Cubic Np4As3P from first principles

Np4As3P was built from NpAs (Pm-3m) by replacing 25% of the As by P in an ordered pattern.

Method
Our DFT code relaxed the cell in PBEsol, with our DFT code's soft PAW datasets, plane waves to 420 eV, Gaussian smearing of 0.1 eV. That geometry also served for the hybrid HSE06 (our DFT code).

Computing times, on virtual CPUs of a shared AMD EPYC server
Method | k-points | One run
PBEsol (our DFT code) | 8×8×8 | 1.8 min on 1 CPU
r2SCAN (our DFT code) | 8×8×8 | 73 s on 2 CPUs
OFR2 (VASP) | 8×8×8 | not given
HSE06 (our DFT code) | 7×7×7 | 2 min on 16 CPUs
One run is the wall time to compute the 8-atom cell from scratch, at fixed geometry with those k-points, plus any analysis of its bands, orbitals and charges, which differs between methods.

A machine-learned potential finds that this structure, once disturbed, distorts and gains at least 14 meV per atom. The formation energy's elemental references include orthorhombic P. In compounds of U, Np and Pu the orbital moment opposes the spin and is usually the larger, so a spin moment doesn't compare with a measured moment. Several 5f metals to which DFT gives moments, such as δ-Pu and UAl2, really have no magnetic order. Spin-orbit coupling is strong in a 5f shell, and a method leaves it out unless its name or settings say otherwise. Spin-orbit coupling splits 5f bands by about 1 eV, so the gaps, masses and densities of states of a method without it are rough. PBEsol: Without a Hubbard U, the 5f levels lie too near the Fermi level, and PBEsol's volumes for magnetic 5f compounds are typically 4 to 5% below the measured ones. HSE06: A partly filled 5f shell can settle in one of several states, which need not be the lowest, nor the same in every cell. HSE06 tends to make a metal's bands too wide and its moments too large, so a GGA is often nearer to measurement. The density of states is a broadened average over interpolated bands, and can be 20% or more from the value at the Fermi level itself. Bulk Np4As3P was computed with parallel spins. At its relaxed geometry under PBEsol, the lower of two antiparallel starts ends about 160 meV per magnetic atom higher, and no other order was tried.

Properties
Property | Method and value
Formation energy (eV/atom) | PBEsol gives −0.397
Spin moment per atom (μB) | PBEsol gives 1.95, HSE06 gives 1.97
Volume per atom (Å³) | PBEsol gives 19.86
Density of states within 0.4 eV of E_F (states/eV per atom) | PBEsol gives 2.37, HSE06 gives 0.61

It has no band gap in PBEsol, and the states at the Fermi level are mainly Np f. It has none in HSE06 either. r2SCAN in our DFT code disagrees on the formation energy, giving −1.031 eV/atom. The machine-learned potential MACE-MPA-0 disagrees on the formation energy, giving −0.579 eV/atom.

Stability
At 0 K, the machine-learned potential MACE-MPA-0 finds no imaginary vibration in a supercell of 64 atoms.

Structure
The crystal is cubic (Im-3m). Its primitive cell in extended XYZ format, in Å:
8
Lattice="3.4122 -3.4122 -3.4122 -3.4122 -3.4122 -3.4122 3.4122 3.4122 -3.4122" pbc="T T T"
P 0 0 0
As 0 0 -3.412
As 3.412 0 -3.412
As 0 -3.412 -3.412
Np -1.706 -1.706 -1.706
Np 1.706 1.706 -1.706
Np 1.706 -1.706 -5.118
Np 1.706 -1.706 -1.706